Relaxed structures: WMoS3Te

Biaxial strain was applied to WMoS3Te in the (0001) plane. Positive strain is tensile. The atoms and the rest of the lattice relaxed, so that the only stress is the imposed one.

WMoS3Te (P3m1), -0.8% biaxial strain in the (0001) plane, relaxed in PBE+D3(BJ) (VASP):
{"group": "P3m1", "cell": {"a": 3.207, "c": 25.166}, "sites": [["Mo", "1a", 0, 0, 0.3699], ["Mo", "1b", "1/3", "2/3", 0.6066], ["S", "1a", 0, 0, 0.069], ["S", "1a", 0, 0, 0.1927], ["S", "1a", 0, 0, 0.5463], ["S", "1b", "1/3", "2/3", 0.3084], ["S", "1b", "1/3", "2/3", 0.4313], ["S", "1b", "1/3", "2/3", 0.9535], ["Te", "1a", 0, 0, 0.6845], ["Te", "1b", "1/3", "2/3", 0.8143], ["W", "1a", 0, 0, 0.8927], ["W", "1b", "1/3", "2/3", 0.1308]]}

WMoS3Te (P3m1), +0.8% biaxial strain in the (0001) plane, relaxed in PBE+D3(BJ) (VASP):
{"group": "P3m1", "cell": {"a": 3.259, "c": 25.021}, "sites": [["Mo", "1a", 0, 0, 0.3699], ["Mo", "1b", "1/3", "2/3", 0.6067], ["S", "1a", 0, 0, 0.0693], ["S", "1a", 0, 0, 0.1923], ["S", "1a", 0, 0, 0.5468], ["S", "1b", "1/3", "2/3", 0.3088], ["S", "1b", "1/3", "2/3", 0.4311], ["S", "1b", "1/3", "2/3", 0.953], ["Te", "1a", 0, 0, 0.6842], ["Te", "1b", "1/3", "2/3", 0.8147], ["W", "1a", 0, 0, 0.8926], ["W", "1b", "1/3", "2/3", 0.1308]]}

WMoS3Te (P3m1), +1.6% biaxial strain in the (0001) plane, relaxed in PBE+D3(BJ) (VASP):
{"group": "P3m1", "cell": {"a": 3.284, "c": 24.951}, "sites": [["Mo", "1a", 0, 0, 0.37], ["Mo", "1b", "1/3", "2/3", 0.6068], ["S", "1a", 0, 0, 0.0694], ["S", "1a", 0, 0, 0.192], ["S", "1a", 0, 0, 0.5471], ["S", "1b", "1/3", "2/3", 0.309], ["S", "1b", "1/3", "2/3", 0.431], ["S", "1b", "1/3", "2/3", 0.9526], ["Te", "1a", 0, 0, 0.684], ["Te", "1b", "1/3", "2/3", 0.8148], ["W", "1a", 0, 0, 0.8925], ["W", "1b", "1/3", "2/3", 0.1307]]}

WMoS3Te (P3m1), +1.6% biaxial strain in the (0001) plane, other dimensions held, relaxed in PBE+D3(BJ) (VASP):
{"group": "P3m1", "cell": {"a": 3.284, "c": 25.093}, "sites": [["Mo", "1a", 0, 0, 0.37], ["Mo", "1b", "1/3", "2/3", 0.6069], ["S", "1a", 0, 0, 0.0696], ["S", "1a", 0, 0, 0.1917], ["S", "1a", 0, 0, 0.5476], ["S", "1b", "1/3", "2/3", 0.3093], ["S", "1b", "1/3", "2/3", 0.4307], ["S", "1b", "1/3", "2/3", 0.9522], ["Te", "1a", 0, 0, 0.6838], ["Te", "1b", "1/3", "2/3", 0.8151], ["W", "1a", 0, 0, 0.8924], ["W", "1b", "1/3", "2/3", 0.1306]]}
